LaMn4Co3O12 (Im-3)

The starting structure is that of CeMn4Cu3O12 (Im-3), with Cu replaced by Co, and Ce replaced by La.

Method
VASP relaxed the atoms and the lattice in PBE+U, with PBE PAW potentials (O, Mn_pv, Co, La), a 520 eV cutoff, Gaussian smearing of 0.05 eV, U = 3.9 eV on Mn d, U = 3.32 eV on Co d and 4×4×4 k-points along the computed cell's own vectors. r2SCAN was run once at that geometry, with no U, from the same starting spins. The spins are collinear and spin–orbit coupling is left out, so no moment has an orbital part. An atom's moment is the part within a sphere round it, so the atoms' moments needn't add up to the cell's. In a test, such moments on V to Ni lay typically 0.2 to 0.4 μB from measured ordered moments. In a test, a search of spin orders like the one below ended with antiparallel spins for three in four known antiferromagnets, and with parallel ones for seven in eight ferromagnets.

Computing times, on virtual CPUs of a shared Intel Xeon server
Method | k-points | Work | Runs | Total CPU time
PBE+U (VASP) | 4×4×4 | 1 cell of 20 atoms, relaxed | 12 | 9.5 h
r2SCAN (VASP) | 4×4×4 | 1 cell of 20 atoms, fixed geometry | 1 | 16 min
A total includes any relaxation, mostly from another method's geometry, and further runs for band edges, spin states, other properties or references, whose cells and meshes can differ.

In a metal, r2SCAN tends to overstate moments. The PBE+U formation energy is against the pure elements, each relaxed by the same method but with no U on Mn or Co. It includes the fitted corrections of Wang et al. (2021) that the Materials Project uses: −0.687 eV for each O, −1.668 eV for each Mn and −1.638 eV for each Co. In a test on known compounds, such values lay typically 0.05 eV per atom from measured enthalpies, and over 0.18 in one case of ten. It doesn't show whether the crystal is stable against other compounds.

Structure
The crystal is cubic (Im-3). Its 20-atom cell in POSCAR format:
LaMn4Co3O12
1.0
-3.7485 3.7485 3.7485
3.7485 -3.7485 3.7485
3.7485 3.7485 -3.7485
O Mn Co La
12 4 3 1
Direct
0.6944 0.8231 0.5175
0.6944 0.1769 0.8713
0.3056 0.8231 0.1287
0.3056 0.1769 0.4825
0.8231 0.5175 0.6944
0.1769 0.8713 0.6944
0.8231 0.1287 0.3056
0.1769 0.4825 0.3056
0.5175 0.6944 0.8231
0.8713 0.6944 0.1769
0.1287 0.3056 0.8231
0.4825 0.3056 0.1769
0 0 0.5
0.5 0 0
0 0.5 0
0.5 0.5 0.5
0.5 0 0.5
0 0.5 0.5
0.5 0.5 0
0 0 0

Spin moments in μB, in the same order of atoms:
PBE+U: −0.08 −0.08 −0.08 −0.08 −0.08 −0.08 −0.08 −0.08 −0.08 −0.08 −0.08 −0.08 3.76 3.76 3.76 3.76 2.48 2.48 2.48 0.03
r2SCAN: 0.02 0.02 0.02 0.02 0.02 0.02 0.02 0.02 0.02 0.02 0.02 0.02 3.48 3.48 3.48 3.48 2.41 2.41 2.41 0.02

Results
Net spin moment of the 20-atom cell: PBE+U gives 22.00 μB, r2SCAN gives 21.99 μB
Formation energy: PBE+U gives −1.959 eV/atom
Volume: PBE+U gives 10.53 Å³ per atom

In PBE+U the state given has parallel spins, and no gap or one of under 0.1 eV. Its spins started with sizes of 5 μB on Mn and 4 μB on Co. The crystal was first relaxed from a start with parallel spins, and two other patterns of signs were then tried at that geometry. The first state is the one given. The nearest other had antiparallel spins that don't cancel, with a net moment of 4.08 μB for this cell, and lay 36 meV per atom of Co or Mn above it. An order that wasn't tried may lie lower. The relaxation kept the symmetry of the atoms and their starting spins. Any distortions of under 0.02 Å were then averaged out.